Mg4Dy6PdNi12 (Im-3m)

The starting structure is that of Ce6Pd13Cd4 (Im-3m), with Ce replaced by Dy, the Pd on one of its sites replaced by Ni, and Cd replaced by Mg.

Method
VASP relaxed the atoms and the lattice in PBE, with PBE PAW potentials (Mg, Ni_pv, Pd, Dy_3), a 520 eV cutoff, Gaussian smearing of 0.1 eV and 4×4×4 k-points along the computed cell's own vectors. The spins are collinear and spin–orbit coupling is left out, so no moment has an orbital part. An atom's moment is the part within a sphere round it, so the atoms' moments needn't add up to the cell's.

Computing times, on virtual CPUs of a shared server
Method | k-points | Work | Runs | Total CPU time
PBE (VASP) | 4×4×4 | 1 cell of 23 atoms, relaxed | 4 | 3.8 h
A total includes any relaxation, mostly from another method's geometry, and further runs for band edges, spin states, other properties or references, whose cells and meshes can differ.

The 4f electrons of Dy are frozen in the core, as in Dy³⁺, so no computed moment includes theirs. By Hund's rules the free ion has 10 μB, from spin and orbit together, and a crystal's field can lower that. The PBE formation energy is against the pure elements, each relaxed by the same method, and has no fitted corrections. In a test on known compounds, such values lay typically 0.05 eV per atom from measured enthalpies, and over 0.18 in one case of ten. It doesn't show whether the crystal is stable against other compounds.

Results
Net spin moment of the 23-atom cell, without the 4f electrons of Dy: PBE gives 0.00 μB
Formation energy: PBE gives −0.410 eV/atom
Volume: PBE gives 16.63 Å³ per atom

In PBE the state given has no atom with a moment of 0.1 μB or more, and no gap or one of under 0.1 eV. Its spins started with sizes of 1.5 μB on Ni. The crystal was first relaxed from a start with parallel spins, and two other patterns of signs were then tried at that geometry. Both ended with much the same moments as the first. An order that wasn't tried may lie lower. The relaxation kept the symmetry of the atoms and their starting spins. Any distortions of under 0.02 Å were then averaged out.

Structure
The crystal is cubic, Im-3m (No. 229), with a = 9.146 Å. These and the sites are of the conventional cell, and the computed one has 23 atoms.

Element | Site | Position | Spin moment in PBE, without the 4f electrons of Dy (μB)
Mg | 8c | 1/4, 1/4, 1/4 | 0.00
Ni | 24h | 0, 0.3406, 0.3406 | 0.00
Pd | 2a | 0, 0, 0 | 0.00
Dy | 12e | 0, 0, 0.3067 | 0.00